Relaxed structures: Fe3Co5Pd2

The amount of Al in Fe3Co5Pd2 was varied, by putting it in place of one Fe atom (site 3 of 3) in cells of 30 and 20 atoms. In each cell the atoms and the lattice relaxed.

Fe3Co5Pd2 (P3m1), spin-polarized, relaxed in HSE06:
{"group": "P3m1", "cell": {"a": 2.684, "c": 21.032}, "sites": [["Co", "1b", "1/3", "2/3", 0.0613], ["Co", "1b", "1/3", "2/3", 0.2522], ["Co", "1b", "1/3", "2/3", 0.4376], ["Co", "1c", "2/3", "1/3", 0.1524], ["Co", "1c", "2/3", "1/3", 0.7515], ["Fe", "1c", "2/3", "1/3", 0.3435], ["Fe", "1c", "2/3", "1/3", 0.5409], ["Fe", "1c", "2/3", "1/3", 0.9605], ["Pd", "1b", "1/3", "2/3", 0.6439], ["Pd", "1b", "1/3", "2/3", 0.8561]]}

Al substituting for Fe (site 3 of 3) in Fe3Co5Pd2 (P3m1), 11.1% Al, spin-polarized, relaxed in r2SCAN (doubtful: the cells may differ in a second way, such as a distortion that only some of them made, so their differences needn't come from the stated change):
{"group": "P31m", "cell": {"a": 4.55, "c": 20.454}, "sites": [["Al", "1a", 0, 0, 0.0444], ["Co", "1a", 0, 0, 0.2492], ["Co", "1a", 0, 0, 0.8387], ["Co", "2b", "1/3", "2/3", 0.2497], ["Co", "2b", "1/3", "2/3", 0.8494], ["Co", "3c", 0, 0.3184, 0.5595], ["Co", "3c", 0, 0.3189, 0.9407], ["Co", "3c", 0, 0.3494, 0.7522], ["Fe", "1a", 0, 0, 0.4575], ["Fe", "1a", 0, 0, 0.6664], ["Fe", "2b", "1/3", "2/3", 0.0319], ["Fe", "2b", "1/3", "2/3", 0.4651], ["Fe", "2b", "1/3", "2/3", 0.6495], ["Pd", "3c", 0, 0.3345, 0.3545], ["Pd", "3c", 0, 0.3362, 0.144]]}

Al substituting for Fe (site 3 of 3) in Fe3Co5Pd2 (P3m1), 11.1% Al, spin-polarized, relaxed in PBEsol:
{"group": "P31m", "cell": {"a": 4.446, "c": 20.503}, "sites": [["Al", "1a", 0, 0, 0.0401], ["Co", "1a", 0, 0, 0.2498], ["Co", "1a", 0, 0, 0.8448], ["Co", "2b", "1/3", "2/3", 0.2503], ["Co", "2b", "1/3", "2/3", 0.8466], ["Co", "3c", 0, 0.3322, 0.5585], ["Co", "3c", 0, 0.3331, 0.9399], ["Co", "3c", 0, 0.334, 0.752], ["Fe", "1a", 0, 0, 0.4615], ["Fe", "1a", 0, 0, 0.6552], ["Fe", "2b", "1/3", "2/3", 0.0358], ["Fe", "2b", "1/3", "2/3", 0.4623], ["Fe", "2b", "1/3", "2/3", 0.6541], ["Pd", "3c", 0, 0.3333, 0.3552], ["Pd", "3c", 0, 0.3347, 0.1445]]}

Al substituting for Fe (site 3 of 3) in Fe3Co5Pd2 (P3m1), 16.7% Al, spin-polarized, relaxed in r2SCAN:
20
Lattice="2.6343 0 0 -1.3171 2.2813 0 0 0 40.754" pbc="T T T"
Co 0 1.521 1.276
Co 1.317 0.76 3.146
Co 0 1.521 5.147
Fe 1.317 0.76 7.063
Co 0 1.521 9.01
Fe 1.317 0.76 10.958
Pd 0 1.521 13.161
Co 1.317 0.76 15.29
Pd 0 1.521 17.48
Al 1.317 0.76 19.586
Co 0 1.521 21.594
Co 1.317 0.76 23.471
Co 0 1.521 25.472
Fe 1.317 0.76 27.392
Co 0 1.521 29.337
Fe 1.317 0.76 31.291
Pd 0 1.521 33.495
Co 1.317 0.76 35.631
Pd 0 1.521 37.772
Fe 1.317 0.76 39.968

Al substituting for Fe (site 3 of 3) in Fe3Co5Pd2 (P3m1), 16.7% Al, spin-polarized, relaxed in PBEsol:
20
Lattice="2.5862 0 0 -1.2931 2.2397 0 0 0 40.6805" pbc="T T T"
Co 0 1.493 1.225
Co 1.293 0.747 3.139
Co 0 1.493 5.059
Fe 1.293 0.747 7.047
Co 0 1.493 8.999
Fe 1.293 0.747 10.965
Pd 0 1.493 13.147
Co 1.293 0.747 15.28
Pd 0 1.493 17.465
Al 1.293 0.747 19.583
Co 0 1.493 21.533
Co 1.293 0.747 23.439
Co 0 1.493 25.354
Fe 1.293 0.747 27.346
Co 0 1.493 29.298
Fe 1.293 0.747 31.263
Pd 0 1.493 33.443
Co 1.293 0.747 35.586
Pd 0 1.493 37.73
Fe 1.293 0.747 39.906
